Trigonal GeTiCSn from first principles

This crystal was built from GeSiCSn (R3m; itself made from SiC by substitution) by replacing Si by Ti.

Method
VASP relaxed the cell in rev-vdW-DF2, with PBE PAW potentials (C, Ti_sv, Ge_d, Sn_d), a 520 eV cutoff, Gaussian smearing of 0.1 eV.

Computing times, on virtual CPUs of a shared server
Method | k-points | One run
rev-vdW-DF2 (VASP) | 13×13×13 | 3.5 min on 2 CPUs
One run is the wall time to compute the 4-atom cell from scratch, at fixed geometry with those k-points, plus any analysis of its bands, orbitals and charges, which differs between methods.

A machine-learned potential finds that this structure, once disturbed, distorts and gains at least 142 meV per atom. The density of states is a broadened average over interpolated bands, and can be 20% or more from the value at the Fermi level itself. The formation energy's elemental references include diamond-cubic C. The Fermi velocity is from interpolated bands, which at times puts it 10 to 20% too low.

Structure
The crystal is trigonal (R3m). Its primitive cell in fractional coordinates:
a, b, c = 3.222, 3.222, 8.751 Å; α, β, γ = 100.61°, 100.61°, 60°
C 0.9969 0.9969 0.9906
Ti 0.6366 0.6366 0.9098
Ge 0.5307 0.5307 0.592
Sn 0.0859 0.0859 0.2576

Stability
In rev-vdW-DF2 it is unstable against its elements.

Properties
Formation energy (eV/atom): rev-vdW-DF2 gives 0.237
Volume per atom (Å³): rev-vdW-DF2 gives 19.22
Density of states at E_F (states/eV per atom): rev-vdW-DF2 gives 0.63
Mean Fermi velocity (10⁵ m/s): rev-vdW-DF2 gives 4.5

It has no band gap in rev-vdW-DF2, and the states at the Fermi level are mainly Ti d and Ge p.